Relaxed structures: Cd3HgO4

In Cd3HgO4, every Hg atom was replaced by Cu or Zn. Each began in the structure of Cd3HgO4, and the atoms and the lattice relaxed within its symmetry.

Cd3HgO4 (C2/m), relaxed in PBE:
{"group": "C2/m", "cell": {"a": 11.744, "b": 3.477, "c": 5.874, "beta": 105.71}, "sites": [["Cd", "2b", 0, 0.5, 0], ["Cd", "4i", 0.2437, 0.5, 0.7415], ["Hg", "2c", 0, 0, 0.5], ["O", "4i", 0.1192, 0, 0.8399], ["O", "4i", 0.1449, 0.5, 0.3249]]}

Cd3ZnO4 (C2/m), relaxed in PBE:
{"group": "C2/m", "cell": {"a": 10.945, "b": 3.288, "c": 5.729, "beta": 100.12}, "sites": [["Cd", "2b", 0, 0.5, 0], ["Cd", "4i", 0.2477, 0, 0.2532], ["O", "4i", 0.1137, 0.5, 0.3848], ["O", "4i", 0.1223, 0, 0.8562], ["Zn", "2c", 0, 0, 0.5]]}
